Relaxed structures: Zn3SSe2

In Zn3SSe2, one S atom in 8 (site 2 of 2) was replaced by Br or Te. All runs used one cell of 48 atoms, in which the atoms and the lattice relaxed.

Br substituting for S (site 2 of 2) in Zn3SSe2 (P3m1), 1 in 8, relaxed in r2SCAN:
{"group": "P3m1", "cell": {"a": 7.935, "c": 19.429}, "sites": [["Br", "1a", 0, 0, 0.5455], ["S", "1c", "2/3", "1/3", 0.7036], ["S", "3d", 0.1682, 0.3364, 0.7046], ["S", "3d", 0.5016, 0.0032, 0.5466], ["Se", "1a", 0, 0, 0.2111], ["Se", "1a", 0, 0, 0.8684], ["Se", "1c", "2/3", "1/3", 0.0394], ["Se", "1c", "2/3", "1/3", 0.3801], ["Se", "3d", 0.0002, 0.5001, 0.2094], ["Se", "3d", 0.1665, 0.333, 0.0394], ["Se", "3d", 0.168, 0.3359, 0.3805], ["Se", "3d", 0.5004, 0.0009, 0.8694], ["Zn", "1a", 0, 0, 0.3379], ["Zn", "1a", 0, 0, 0.6839], ["Zn", "1a", 0, 0, 0.9955], ["Zn", "1c", "2/3", "1/3", 0.1656], ["Zn", "1c", "2/3", "1/3", 0.5068], ["Zn", "1c", "2/3", "1/3", 0.8246], ["Zn", "3d", 0, 0.5, 0.996], ["Zn", "3d", 0.1661, 0.3321, 0.1658], ["Zn", "3d", 0.1678, 0.3356, 0.8259], ["Zn", "3d", 0.1875, 0.375, 0.5044], ["Zn", "3d", 0.5003, 0.0005, 0.6687], ["Zn", "3d", 0.5005, 0.0011, 0.3352]]}

Br substituting for S (site 2 of 2) in Zn3SSe2 (P3m1), 1 in 8, relaxed in PBEsol:
{"group": "P3m1", "cell": {"a": 7.888, "c": 19.305}, "sites": [["Br", "1a", 0, 0, 0.5453], ["S", "1c", "2/3", "1/3", 0.7035], ["S", "3d", 0.1682, 0.3364, 0.7043], ["S", "3d", 0.5019, 0.0038, 0.5467], ["Se", "1a", 0, 0, 0.2114], ["Se", "1a", 0, 0, 0.8682], ["Se", "1c", "2/3", "1/3", 0.0393], ["Se", "1c", "2/3", "1/3", 0.3801], ["Se", "3d", 0.0001, 0.5001, 0.2095], ["Se", "3d", 0.1664, 0.3329, 0.0394], ["Se", "3d", 0.168, 0.336, 0.3806], ["Se", "3d", 0.5004, 0.0008, 0.8693], ["Zn", "1a", 0, 0, 0.3383], ["Zn", "1a", 0, 0, 0.6831], ["Zn", "1a", 0, 0, 0.9953], ["Zn", "1c", "2/3", "1/3", 0.1657], ["Zn", "1c", "2/3", "1/3", 0.5069], ["Zn", "1c", "2/3", "1/3", 0.8245], ["Zn", "3d", 0.0001, 0.5, 0.9959], ["Zn", "3d", 0.166, 0.332, 0.1659], ["Zn", "3d", 0.1678, 0.3355, 0.8256], ["Zn", "3d", 0.1871, 0.3743, 0.5048], ["Zn", "3d", 0.5004, 0.0008, 0.6688], ["Zn", "3d", 0.5005, 0.001, 0.3354]]}

Te substituting for S (site 2 of 2) in Zn3SSe2 (P3m1), 1 in 8, relaxed in r2SCAN:
{"group": "P3m1", "cell": {"a": 7.916, "c": 19.497}, "sites": [["S", "1c", "2/3", "1/3", 0.7035], ["S", "3d", 0.169, 0.3381, 0.7073], ["S", "3d", 0.5001, 0.0001, 0.5458], ["Se", "1a", 0, 0, 0.2112], ["Se", "1a", 0, 0, 0.8695], ["Se", "1c", "2/3", "1/3", 0.0398], ["Se", "1c", "2/3", "1/3", 0.3807], ["Se", "3d", 0.1664, 0.3327, 0.0399], ["Se", "3d", 0.1687, 0.3374, 0.3785], ["Se", "3d", 0.5002, 0.0005, 0.2089], ["Se", "3d", 0.501, 0.002, 0.8707], ["Te", "1a", 0, 0, 0.5462], ["Zn", "1a", 0, 0, 0.3381], ["Zn", "1a", 0, 0, 0.6785], ["Zn", "1a", 0, 0, 0.9954], ["Zn", "1c", "2/3", "1/3", 0.1653], ["Zn", "1c", "2/3", "1/3", 0.5075], ["Zn", "1c", "2/3", "1/3", 0.8241], ["Zn", "3d", 0.0014, 0.5007, 0.6672], ["Zn", "3d", 0.1659, 0.3318, 0.1659], ["Zn", "3d", 0.1683, 0.3366, 0.827], ["Zn", "3d", 0.1783, 0.3565, 0.5045], ["Zn", "3d", 0.5001, 0.0002, 0.9965], ["Zn", "3d", 0.5008, 0.0016, 0.3344]]}

Te substituting for S (site 2 of 2) in Zn3SSe2 (P3m1), 1 in 8, relaxed in PBEsol:
{"group": "P3m1", "cell": {"a": 7.868, "c": 19.381}, "sites": [["S", "1c", "2/3", "1/3", 0.7033], ["S", "3d", 0.1691, 0.3381, 0.7071], ["S", "3d", 0.5003, 0.0005, 0.5459], ["Se", "1a", 0, 0, 0.2116], ["Se", "1a", 0, 0, 0.8692], ["Se", "1c", "2/3", "1/3", 0.0398], ["Se", "1c", "2/3", "1/3", 0.3808], ["Se", "3d", 0.1663, 0.3326, 0.0399], ["Se", "3d", 0.1688, 0.3376, 0.3788], ["Se", "3d", 0.5002, 0.0004, 0.2089], ["Se", "3d", 0.5011, 0.0022, 0.8706], ["Te", "1a", 0, 0, 0.5462], ["Zn", "1a", 0, 0, 0.3385], ["Zn", "1a", 0, 0, 0.6786], ["Zn", "1a", 0, 0, 0.9951], ["Zn", "1c", "2/3", "1/3", 0.1653], ["Zn", "1c", "2/3", "1/3", 0.5077], ["Zn", "1c", "2/3", "1/3", 0.8238], ["Zn", "3d", 0.0013, 0.5006, 0.6673], ["Zn", "3d", 0.1658, 0.3316, 0.1659], ["Zn", "3d", 0.1684, 0.3367, 0.8268], ["Zn", "3d", 0.1785, 0.357, 0.5047], ["Zn", "3d", 0.5001, 0.0001, 0.9964], ["Zn", "3d", 0.5008, 0.0017, 0.3344]]}
